Relaxed structures: Y3AlN4

In Y3AlN4, a fraction x of the Y atoms was replaced by Ti. Every composition used one cell of 8 atoms with 3 of these sites, and the atoms and the lattice relaxed.

Ti3AlN4 (P-43m), relaxed in PBEsol (VASP):
{"group": "P-43m", "cell": {"a": 4.518}, "sites": [["Al", "1a", 0, 0, 0], ["N", "4e", 0.2444, 0.2444, 0.7556], ["Ti", "3c", 0, 0.5, 0.5]]}
